Relaxed structures: SnMgTiTe4

Sheets with different numbers of (0001) layers were taken from layered SnMgTiTe4, stacked as in the bulk. Indices refer to the conventional cell of the ordered crystal (R3m). Each sheet stands free in vacuum, and its atoms and in-plane lattice relaxed.

A sheet of SnMgTiTe4 (R3m), 1 layer, spin-polarized, relaxed in rVV10:
7
Lattice="4.1511 0 0 -2.0755 3.5949 0 0 0 24.0578" pbc="T T F"
Te 0 0 6.427
Mg 2.076 1.198 7.783
Te 0 2.397 10.143
Sn 0 0 11.966
Te 2.076 1.198 14.427
Ti 0 2.397 16.09
Te 0 0 17.608

A sheet of SnMgTiTe4 (R3m), 2 layers, spin-polarized, relaxed in rVV10:
14
Lattice="4.1612 0 0 -2.0806 3.6037 0 0 0 38.1943" pbc="T T F"
Te 0 0 6.387
Mg 2.081 1.201 7.729
Te 0 2.402 10.113
Sn 0 0 11.928
Te 2.081 1.201 14.41
Ti 0 2.402 16.06
Te 0 0 17.571
Te 2.081 1.201 20.66
Mg 0 2.402 22.002
Te 0 0 24.304
Sn 2.081 1.201 26.136
Te 0 2.402 28.568
Ti 0 0 30.233
Te 2.081 1.201 31.744
